Crystal record: BaGd2PbO5 (P4/mbm)

The starting structure is that of BaHo2PdO5 (P4/mbm), with Ho replaced by Gd, and Pd replaced by Pb.

VASP relaxed the atoms and the lattice in PBE+U, with PBE PAW potentials (O, Ba_sv_GW, Gd, Pb_d), a 520 eV cutoff, Gaussian smearing of 0.05 eV, U = 6 eV on Gd f and 3×3×4 k-points along the computed cell's own vectors. The spins are collinear and spin–orbit coupling is left out, so no moment has an orbital part. An atom's moment is the part within a sphere round it, so the atoms' moments needn't add up to the cell's. In a test, a search of spin orders like the one below ended with antiparallel spins for three in four known antiferromagnets, and with parallel ones for seven in eight ferromagnets.

Computing times, on virtual CPUs of a shared Intel Xeon server
Method | k-points | Work | Runs | Total CPU time
PBE+U (VASP) | 3×3×4 | 1 cell of 18 atoms, relaxed | 4 | 2.1 h
A total includes any relaxation, mostly from another method's geometry, and further runs for band edges, spin states, other properties or references, whose cells and meshes can differ.

A machine-learned potential finds that the relaxed structure, once disturbed, distorts and gains about 159 meV per atom or more. The PBE+U formation energy is against the pure elements, each relaxed by the same method. It includes the fitted corrections of Wang et al. (2021) that the Materials Project uses: −0.687 eV for each O. In a test on known compounds, such values lay typically 0.05 eV per atom from measured enthalpies, and over 0.18 in one case of ten. It doesn't show whether the crystal is stable against other compounds.

The crystal is tetragonal, P4/mbm (No. 127), with a = 6.823 Å, c = 6.507 Å. These and the sites are of the conventional cell, and the computed one has 18 atoms.

Element | Site | Position | Spin moment in PBE+U (μB)
O | 2b | 0, 0, 1/2 | −0.03
O | 8k | 0.3425, 0.1575, 0.2697 | −0.02
Ba | 2a | 0, 0, 0 | 0.00
Gd | 4h | 0.1750, 0.3250, 1/2 | 6.84
Pb | 2d | 0, 1/2, 0 | 0.00

Property | Method and value
Net spin moment of the 18-atom cell | PBE+U gives 28.00 μB
Formation energy | PBE+U gives −2.809 eV/atom
Volume | PBE+U gives 16.83 Å³ per atom

In PBE+U the state given has parallel spins, and a gap at the computed k-points. Its spins started with sizes of 7 μB on Gd. The crystal was first relaxed from a start with parallel spins, and two other patterns of signs were then tried at that geometry. The first state is the one given. The nearest other had antiparallel spins that cancel, and lay within 1 meV per atom of Gd of it, above or below. So small a difference leaves the true order open. The relaxation kept the symmetry of the atoms and their starting spins. Any distortions of under 0.02 Å were then averaged out.